Relaxed structures: Zn2SSe

A uniaxial stress strained Zn2SSe along [0001]. Positive strain is tensile. Indices refer to the conventional cell of the ordered crystal (R3m). On the cubic axes of the simpler crystal in which S and Se aren't told apart, [0001] is of the type <111>. The atoms and the rest of the lattice relaxed, so that the only stress is the imposed one.

Zn2SSe (R3m), -0.8% uniaxial strain along [0001], relaxed in PBEsol (VASP):
{"group": "R3m", "cell": {"a": 3.895, "c": 18.911}, "sites": [["S", "3a", 0, 0, 0.3742], ["Se", "3a", 0, 0, 0.8754], ["Zn", "3a", 0, 0, 0.0041], ["Zn", "3a", 0, 0, 0.4963]]}

Zn2SSe (R3m), +0.8% uniaxial strain along [0001], relaxed in PBEsol (VASP):
{"group": "R3m", "cell": {"a": 3.88, "c": 19.217}, "sites": [["S", "3a", 0, 0, 0.6252], ["Se", "3a", 0, 0, 0.1241], ["Zn", "3a", 0, 0, 0.5042], ["Zn", "3a", 0, 0, 0.9965]]}

Zn2SSe (R3m), +1.6% uniaxial strain along [0001], relaxed in PBEsol (VASP):
{"group": "R3m", "cell": {"a": 3.872, "c": 19.369}, "sites": [["S", "3a", 0, 0, 0.3751], ["Se", "3a", 0, 0, 0.8762], ["Zn", "3a", 0, 0, 0.0032], ["Zn", "3a", 0, 0, 0.4955]]}

Zn2SSe (R3m), +1.6% uniaxial strain along [0001], other dimensions held, relaxed in PBEsol (VASP):
{"group": "R3m", "cell": {"a": 3.887, "c": 19.369}, "sites": [["S", "3a", 0, 0, 0.625], ["Se", "3a", 0, 0, 0.124], ["Zn", "3a", 0, 0, 0.5043], ["Zn", "3a", 0, 0, 0.9967]]}
